Relaxed structures: Ca3Sc2HfAs6

One point defect at a time was put into Ca3Sc2HfAs6: Sc vacancy; As vacancy (site 2 of 2); Hf-on-As antisite (site 2 of 2). The perfect cell has 36 atoms. Its lattice was held, and the atoms relaxed.

A neutral Sc vacancy in Ca3Sc2HfAs6 (C2/m), 36-atom cell, relaxed in r2SCAN:
35
Lattice="-1.1505 -5.9612 -6.769 -1.1505 5.9612 -6.769 9.1726 0 -6.7766" pbc="T T T"
As 4.604 -0.066 -18.516
Hf 2.575 -0.085 -16.992
Sc 5.761 1.911 -16.934
As 6.918 -0.091 -15.392
Ca 7.914 2 -13.667
Ca 7.977 -2.152 -13.635
Ca 7.938 5.839 -13.564
Ca 4.581 -0.071 -13.543
Ca 4.581 3.861 -13.543
Ca 1.249 2 -13.419
As -1.159 1.796 -11.794
As -1.163 -2.059 -11.682
As 5.802 -2.023 -11.713
As 2.244 -0.091 -11.694
As 5.751 1.89 -11.68
As 2.349 -4.119 -11.644
As 2.212 4.013 -11.532
Sc 3.477 -2.035 -10.176
Hf -0.005 -0.117 -10.155
Sc 3.401 1.911 -10.152
Sc -0.005 3.465 -10.155
Hf 6.588 -0.085 -10.094
Sc 6.836 3.926 -10.141
As 1.087 -4.402 -9.594
As 8.101 -1.948 -8.785
As 7.964 1.842 -8.673
As 4.561 -4.071 -8.637
As 1.153 -2.059 -8.628
As 4.559 -0.066 -8.57
As 4.511 3.939 -8.604
As 1.149 1.796 -8.515
Ca 2.375 -0.122 -6.753
Ca 5.732 1.961 -6.774
Ca 2.335 3.809 -6.682
As 0.054 1.56 -3.947

A neutral Sc vacancy in Ca3Sc2HfAs6 (C2/m), 36-atom cell, relaxed in PBEsol:
35
Lattice="-1.1362 -5.8845 -6.7129 -1.1362 5.8845 -6.7129 9.0545 0 -6.7197" pbc="T T T"
As 4.559 -0.066 -18.362
Hf 2.523 -0.077 -16.849
Sc 5.682 1.883 -16.791
As 6.821 -0.087 -15.258
Ca 7.886 -2.1 -13.494
Ca 7.82 1.969 -13.549
Ca 7.855 5.76 -13.46
Ca 4.521 -0.072 -13.43
Ca 4.521 3.826 -13.43
Ca 1.223 1.969 -13.311
As -1.152 1.777 -11.692
As 2.309 -4.051 -11.576
As -1.137 -2.045 -11.579
As 5.718 -2.002 -11.616
As 2.222 -0.087 -11.602
As 5.674 1.874 -11.591
As 2.194 3.952 -11.448
Sc 3.423 -2.018 -10.093
Hf -0.006 -0.096 -10.07
Sc 3.361 1.883 -10.069
Sc -0.006 3.463 -10.07
Sc 6.756 3.866 -10.054
Hf 6.52 -0.077 -10.011
As 1.092 -4.387 -9.493
As 7.985 -1.933 -8.699
As 4.505 -4.011 -8.557
As 1.125 -2.045 -8.562
As 7.87 1.834 -8.571
As 4.484 -0.066 -8.498
As 4.461 3.882 -8.531
As 1.14 1.777 -8.449
Ca 2.324 -0.124 -6.688
Ca 5.658 1.922 -6.717
Ca 2.293 3.784 -6.654
As 0.033 1.498 -3.935

A neutral As vacancy (site 2 of 2) in Ca3Sc2HfAs6 (C2/m), 36-atom cell, relaxed in r2SCAN:
35
Lattice="-1.1505 -5.9612 -6.769 -1.1505 5.9612 -6.769 9.1726 0 -6.7766" pbc="T T T"
As 4.531 -0.003 -18.42
Sc 5.745 -1.981 -16.927
As 6.932 0.02 -15.432
Ca 7.906 -1.995 -13.577
Ca 4.583 0.004 -13.538
Ca 8.017 2.013 -13.534
Ca 4.59 3.961 -13.527
Ca 8.006 5.941 -13.541
Ca 1.252 1.867 -13.425
As 5.788 -1.972 -11.72
As 2.305 4.004 -11.669
As 2.292 -3.93 -11.595
As -1.075 -1.961 -11.58
As 2.237 -0.091 -11.553
As 5.73 1.969 -11.648
Sc 3.656 -2.001 -10.257
Hf -0.153 0.246 -10.324
Hf 6.879 -0.013 -10.158
Hf 3.421 -5.935 -10.13
Sc 6.858 -3.962 -10.148
Sc 3.42 1.963 -10.138
As 8.04 1.944 -8.668
As 4.566 3.997 -8.651
As 4.556 -3.971 -8.611
As 8.011 -1.962 -8.637
As 4.603 -0.03 -8.633
As 1.109 1.913 -8.629
Ca 5.731 1.987 -6.781
Ca 2.278 3.959 -6.767
Ca 2.38 0.111 -6.68
As -0.022 -3.896 -5.007
As -0.049 -0.088 -4.995
Sc 1.04 1.778 -3.532
Sc 1.152 -1.965 -3.368
As 2.302 0.048 -1.845

A neutral As vacancy (site 2 of 2) in Ca3Sc2HfAs6 (C2/m), 36-atom cell, relaxed in PBEsol:
35
Lattice="-1.1362 -5.8845 -6.7129 -1.1362 5.8845 -6.7129 9.0545 0 -6.7197" pbc="T T T"
As 4.476 -0.004 -18.27
Sc 5.672 -1.955 -16.785
As 6.829 0.026 -15.298
Ca 7.824 -1.966 -13.485
Ca 4.522 0.002 -13.42
Ca 7.913 1.984 -13.417
Ca 4.53 3.912 -13.414
Ca 7.902 5.866 -13.424
Ca 1.221 1.859 -13.324
As 5.717 -1.954 -11.629
As 5.653 1.949 -11.554
As 2.275 3.948 -11.573
As 2.261 -3.878 -11.509
As -1.066 -1.941 -11.494
As 2.216 -0.087 -11.47
Sc 3.596 -1.975 -10.159
Hf -0.144 0.232 -10.229
Sc 6.77 -3.909 -10.067
Hf 6.791 -0.016 -10.079
Sc 3.373 1.937 -10.054
Hf 3.374 -5.858 -10.044
As 7.91 -1.943 -8.559
As 4.542 -0.028 -8.557
As 1.096 1.899 -8.551
As 7.934 1.919 -8.591
As 4.512 3.939 -8.576
As 4.506 -3.918 -8.534
Ca 5.657 1.96 -6.721
Ca 2.251 3.91 -6.71
Ca 2.338 0.093 -6.635
As -0.03 -3.837 -4.963
As -0.046 -0.09 -4.953
Sc 1.034 1.767 -3.491
Sc 1.137 -1.941 -3.338
As 2.265 0.042 -1.822

A neutral Hf-on-As antisite (site 2 of 2) in Ca3Sc2HfAs6 (C2/m), 36-atom cell, relaxed in r2SCAN:
36
Lattice="-1.1505 -5.9612 -6.769 -1.1505 5.9612 -6.769 9.1726 0 -6.7766" pbc="T T T"
As 4.532 0 -18.38
Sc 5.693 2.002 -16.878
Hf 2.337 -0.076 -16.825
As 6.838 0.044 -15.373
Ca 4.593 -3.973 -13.475
Ca 4.604 0.015 -13.475
Ca 1.195 1.984 -13.469
Ca 7.971 2.016 -13.504
Ca 4.597 3.968 -13.464
Ca 7.969 5.943 -13.505
As 5.922 -1.967 -11.779
As 5.731 1.974 -11.624
As 2.3 4.009 -11.631
As 2.26 -3.939 -11.503
As -1.056 -1.967 -11.453
As 2.228 -0.073 -11.457
Hf 1.163 -2.017 -10.29
Sc 4.038 -1.993 -10.124
Hf 6.87 -0.003 -10.11
Hf -0.308 0.504 -10.125
Sc 3.484 2.04 -10.068
Sc 0.004 4.008 -10.098
Sc 6.795 3.966 -10.088
As 8.01 -1.958 -8.601
As 4.627 0.025 -8.56
As 7.957 1.936 -8.596
As 1.121 1.979 -8.553
As 4.575 -4.013 -8.543
As 4.585 3.997 -8.526
Ca -1.128 -1.995 -6.971
Ca 2.29 3.96 -6.855
Ca 2.319 -0.005 -6.74
As -0.058 -3.849 -5.015
As -0.095 -0.145 -5.029
Sc 0.847 1.471 -3.369
As 2.317 0.013 -1.762

A neutral Hf-on-As antisite (site 2 of 2) in Ca3Sc2HfAs6 (C2/m), 36-atom cell, relaxed in PBEsol:
36
Lattice="-1.1362 -5.8845 -6.7129 -1.1362 5.8845 -6.7129 9.0545 0 -6.7197" pbc="T T T"
As 4.474 -0.004 -18.235
Sc 5.573 -1.968 -16.716
Hf 2.295 -0.066 -16.68
As 6.725 0.054 -15.24
Ca 4.52 -3.93 -13.365
Ca 4.526 0.017 -13.36
Ca 1.175 1.963 -13.354
Ca 7.875 1.994 -13.386
Ca 4.531 3.92 -13.365
Ca 7.874 5.862 -13.385
As 5.885 -1.948 -11.726
As 5.651 1.956 -11.536
As 2.272 3.954 -11.536
As 2.229 -3.894 -11.4
As 2.202 -0.063 -11.355
As -1.042 -1.946 -11.329
Hf 1.168 -1.99 -10.081
Sc 3.99 -1.97 -10.1
Hf -0.304 0.488 -10.058
Sc 6.754 -3.907 -10.033
Hf 6.781 -0.005 -10.037
Sc 3.429 2.01 -9.983
Sc 0.009 3.956 -10.008
As 4.51 -3.949 -8.477
As 7.908 -1.938 -8.532
As 4.555 0.018 -8.5
As 7.842 1.906 -8.522
As 1.113 1.959 -8.471
As 4.522 3.939 -8.442
Ca -1.081 -1.967 -6.969
Ca 2.289 -0.013 -6.686
Ca 2.262 3.911 -6.743
As -0.072 -3.774 -4.985
As -0.098 -0.163 -5.002
Sc 0.839 1.463 -3.362
As 2.286 0.012 -1.734
